Crystal record: EuAgTeF (P4/nmm)

EuAgTeF was modelled from EuAgSeF (P4/nmm) by replacing Se by Te.

Method
We optimised the atoms and lattice with plane-wave PBEsol in our DFT code, keeping the symmetry. We then ran LDA+U (VASP; U = 6 eV on Eu f) on the result. For comparison we relaxed it with the hybrid HSE06 (our DFT code).

Computing times, on virtual CPUs of a shared AMD EPYC server
Method | k-points | One run
PBEsol (our DFT code) | 9×9×4 | 98 s on 1 CPU
LDA+U (VASP) | 9×9×4 | not given
r2SCAN (our DFT code) | 9×9×4 | 94 s on 1 CPU
HSE06 (our DFT code) | 9×9×4 | 72 s on 16 CPUs
One run is the wall time to compute the 8-atom cell from scratch, at fixed geometry with those k-points, plus any analysis of its bands, orbitals and charges, which differs between methods.

Spin-orbit coupling is left out of the properties listed below, though the crystal holds Te. PBEsol: Without U the 4f levels lie too near the Fermi level. HSE06: An open 4f shell can settle in one of several states, which need not be the lowest. LDA+U: An open 4f shell can settle in one of several states. Bulk EuAgTeF was computed with parallel spins. At its relaxed geometry under PBEsol, the lower of two antiparallel starts ends within 15 meV per magnetic atom, so the true order is left open.

Properties
Band gap (eV): PBEsol gives 0.00, HSE06 gives 1.90, LDA+U gives 1.10
Formation energy (eV/atom): PBEsol gives −1.885, HSE06 gives −2.068
Spin moment per atom (μB): PBEsol gives 1.75, HSE06 gives 1.75, LDA+U gives 1.75
Volume per atom (Å³): PBEsol gives 21.12, HSE06 gives 22.76
Bulk modulus (GPa): PBEsol gives 56
Harmonic-mean electron mass (m_e): HSE06 gives 0.227

It has no band gap in PBEsol.

Stability
At 0 K, PBEsol finds no imaginary vibration at the zone centre.

Structure
The crystal is tetragonal (P4/nmm). Its primitive cell in POSCAR format:
EuAgTeF
1.0
2.9868 0 2.9868
2.9868 0 -2.9868
0 9.468 0
F Te Ag Eu
2 2 2 2
Direct
0 0 0.5
0.5 0.5 0.5
0.5 0 0.7965
0 0.5 0.2035
0 0 0
0.5 0.5 0
0.5 0 0.3573
0 0.5 0.6427

Eu has 4 F at 2.51 and 4 Te at 3.32 Å.